Relaxed structures: InAl2PAs2

In InAl2PAs2, every P atom was replaced by N or Sb. Each began in the structure of InAl2PAs2, and the atoms and the lattice relaxed within its symmetry.

InAl2PAs2 (Cm), relaxed in r2SCAN:
{"group": "Cm", "cell": {"a": 13.467, "b": 4.053, "c": 5.751, "beta": 115.1}, "sites": [["Al", "2a", 0.1727, 0.5, 0.667], ["Al", "2a", 0.3307, 0, 0.3407], ["As", "2a", 0.1761, 0, 0.9135], ["As", "2a", 0.4996, 0, 0.2783], ["In", "2a", 0.4962, 0.5, 0.99], ["P", "2a", 0.3247, 0.5, 0.5605]]}

InAl2NAs2 (Cm), relaxed in PBEsol:
{"group": "Cm", "cell": {"a": 12.687, "b": 3.72, "c": 5.322, "beta": 113.48}, "sites": [["Al", "2a", 0.1939, 0.5, 0.6503], ["Al", "2a", 0.3276, 0, 0.3965], ["As", "2a", 0.1816, 0, 0.9256], ["As", "2a", 0.498, 0, 0.2888], ["In", "2a", 0.4778, 0.5, 0.938], ["N", "2a", 0.3212, 0.5, 0.5507]]}
